Relaxed structures: ZrTiV2N4

The amount of Ni in ZrTiV2N4 was varied, by putting it in place of one V atom (site 1 of 4) in cells of 48 and 16 atoms. In each cell the atoms and the lattice relaxed.

ZrTiV2N4 (R3m), relaxed in PBEsol:
{"group": "R3m", "cell": {"a": 2.999, "c": 58.326}, "sites": [["N", "3a", 0, 0, 0.0593], ["N", "3a", 0, 0, 0.1849], ["N", "3a", 0, 0, 0.3124], ["N", "3a", 0, 0, 0.441], ["N", "3a", 0, 0, 0.566], ["N", "3a", 0, 0, 0.6851], ["N", "3a", 0, 0, 0.8129], ["N", "3a", 0, 0, 0.9385], ["Ti", "3a", 0, 0, 0.3721], ["Ti", "3a", 0, 0, 0.6253], ["V", "3a", 0, 0, 0.1263], ["V", "3a", 0, 0, 0.2519], ["V", "3a", 0, 0, 0.4994], ["V", "3a", 0, 0, 0.9991], ["Zr", "3a", 0, 0, 0.7503], ["Zr", "3a", 0, 0, 0.8754]]}

Ni substituting for V (site 1 of 4) in ZrTiV2N4 (R3m), 8.33% Ni, relaxed in PBEsol (doubtful: the cells may differ in a second way, such as a distortion that only some of them made, so their differences needn't come from the stated change):
48
Lattice="-0.002 5.2132 -0.0029 4.5118 2.6049 -0.0059 -1.4853 -0.8575 -19.4191" pbc="T T T"
V 0.011 1.746 -19.388
V 1.515 4.35 -19.391
N 0.01 0.006 -18.282
N 1.489 2.615 -18.279
N 3.007 5.196 -18.282
Ti 1.552 0.896 -17.171
Ti 3.007 3.423 -17.173
Ti -0.046 3.501 -17.17
N 0.001 1.739 -15.938
N 3.008 1.737 -15.889
N 1.505 4.345 -15.941
Zr 0.012 0.007 -14.522
Zr 1.497 2.613 -14.523
Zr 3.01 5.203 -14.526
N 1.49 0.86 -13.135
N 0.022 3.467 -13.136
N 3.012 3.499 -13.139
V 3.014 1.74 -12.226
V 0.005 1.739 -11.959
V 1.507 4.348 -11.962
N -0.038 -0.022 -10.892
N 1.554 2.585 -10.898
N 3.013 5.267 -10.901
V 1.458 0.842 -9.757
V 0.063 3.447 -9.757
V 3.015 3.544 -9.76
N 0.008 1.742 -8.63
N 3.017 1.742 -8.647
N 1.511 4.349 -8.633
Zr 0.014 0.008 -7.253
Zr 1.511 2.613 -7.258
Zr 3.017 5.215 -7.261
N 1.522 0.879 -5.881
N 0.009 3.479 -5.884
N 3.015 3.482 -5.887
V 0.01 1.73 -4.76
V 3.038 1.754 -4.772
V 1.501 4.357 -4.763
N 0.014 0.008 -3.605
N 1.518 2.615 -3.592
N 3.021 5.22 -3.595
Ti 1.529 0.883 -2.43
Ti 0.012 3.489 -2.41
Ti 3.025 3.479 -2.413
N 2.96 1.709 -1.221
N 0 1.831 -1.242
N 1.584 4.298 -1.245
Ni 0.076 0.044 -0.577

Ni substituting for V (site 1 of 4) in ZrTiV2N4 (R3m), 25% Ni, spin-polarized, relaxed in PBEsol:
16
Lattice="1.5094 2.6144 0 -1.5094 2.6144 0 0 -1.7429 19.2791" pbc="T T T"
N 0 3.486 1.142
Ti 0 1.743 2.183
N 0 0 3.432
Zr 0 3.486 4.83
N 0 1.743 6.219
V 0 0 7.299
N 0 3.486 8.456
V 0 1.743 9.6
N 0 0 10.703
Zr 0 3.486 12.084
N 0 1.743 13.451
V 0 0 14.579
N 0 3.486 15.73
Ti 0 1.743 16.949
N 0 0 18.009
Ni 0 3.486 19.208
